Relaxed structures: Li4OI2

Biaxial strain was applied to a sheet of Li4OI2 in its plane. Positive strain is tensile. Only the atoms relaxed in the strained cells.

A sheet of Li4OI2, +0.75% biaxial strain in its plane, relaxed in PBEsol (VASP):
7
Lattice="-4.044 0 0 0 -4.044 0 0 0 17.5911" pbc="T T F"
I -2.022 -2.022 6.441
Li 0 0 6.951
Li 0 -2.022 8.796
Li -2.022 0 8.796
O 0 0 8.796
Li 0 0 10.64
I -2.022 -2.022 11.15

A sheet of Li4OI2, +1.5% biaxial strain in its plane, relaxed in PBEsol (VASP):
7
Lattice="-4.0741 0 0 0 -4.0741 0 0 0 17.5911" pbc="T T F"
I -2.037 -2.037 6.458
Li 0 0 6.955
Li 0 -2.037 8.796
Li -2.037 0 8.796
O 0 0 8.796
Li 0 0 10.636
I -2.037 -2.037 11.133

A sheet of Li4OI2, +2.25% biaxial strain in its plane, relaxed in PBEsol (VASP):
7
Lattice="-4.1042 0 0 0 -4.1042 0 0 0 17.5911" pbc="T T F"
I -2.052 -2.052 6.475
Li 0 0 6.96
Li 0 -2.052 8.796
Li -2.052 0 8.796
O 0 0 8.796
Li 0 0 10.632
I -2.052 -2.052 11.116
